Pr2Ni2ON3 (Fmmm)

This crystal was built from NdNiO2 (P4/mmm) by replacing Nd by Pr, then replacing 75% of the O by N in an ordered pattern.

We optimised the atoms and lattice with plane-wave PBEsol in VASP, keeping the symmetry. We then ran the hybrid HSE06 (VASP) on the result. For comparison we relaxed it with the machine-learned potential SevenNet-l3i5.

Computing times, on virtual CPUs of a shared Intel Xeon server
Method | k-points | One run
PBEsol (VASP) | 10×10×10 | not given
HSE06 (VASP) | 5×5×5 | not given
SevenNet-l3i5 | n/a | under 1 s on 1 CPU
PBEsol+DMFT (w2dynamics) | 8×8×8 | 6 min on 8 CPUs
One run is the wall time to compute the 8-atom cell from scratch, at fixed geometry with those k-points, plus any analysis of its bands, orbitals and charges, which differs between methods. DMFT's k-points and times are for primitive cells, which can have fewer atoms, and one run covers its bands and all the iterations of its loop.

PBEsol: Without U the 4f levels lie too near the Fermi level. HSE06: An open 4f shell can settle in one of several states. The density of states is a broadened average over interpolated bands, and can be 20% or more from the value at the Fermi level itself. The spins were started parallel, and another order may lie lower.

The crystal is orthorhombic (Fmmm). Its primitive cell in POSCAR format:
Pr2Ni2ON3
1.0
3.7679 0 3.2096
0 3.791 3.2096
-3.7679 0 3.2096
N O Ni Pr
3 1 2 2
Direct
0 0.5 0
0.5 0.5 0.5
0.5 0 0
0 0 0.5
0.2554 0.4892 0.7554
0.7446 0.5108 0.2446
0 0 0
0.5 0 0.5

At 0 K, SevenNet-l3i5 finds it unstable, with imaginary vibration at the zone centre (down to 209i cm⁻¹).

Property | Method and value
Formation energy (eV/atom) | PBEsol gives −1.237
Spin moment per atom (μB) | PBEsol gives 0.29, HSE06 gives 0.38
Volume per atom (Å³) | PBEsol gives 11.46, SevenNet-l3i5 gives 13.24
Bulk modulus (GPa) | SevenNet-l3i5 gives 124
Density of states within 0.4 eV of E_F (states/eV per atom) | PBEsol gives 1.54

It has no band gap in PBEsol, and the states at the Fermi level are mainly Pr f. Dynamical mean-field theory (PBEsol+DMFT in w2dynamics; U = 8.9 eV and J = 0.93 eV on Ni d; a static U of 6 eV on N p and 8 eV on O p; no 4f states) describes the paramagnet at 600 K. Such results depend on U and J, and some true Mott insulators stay metals. The paramagnet is a Fermi liquid. It has a mass enhancement of 1.1 and no large unscreened d moment.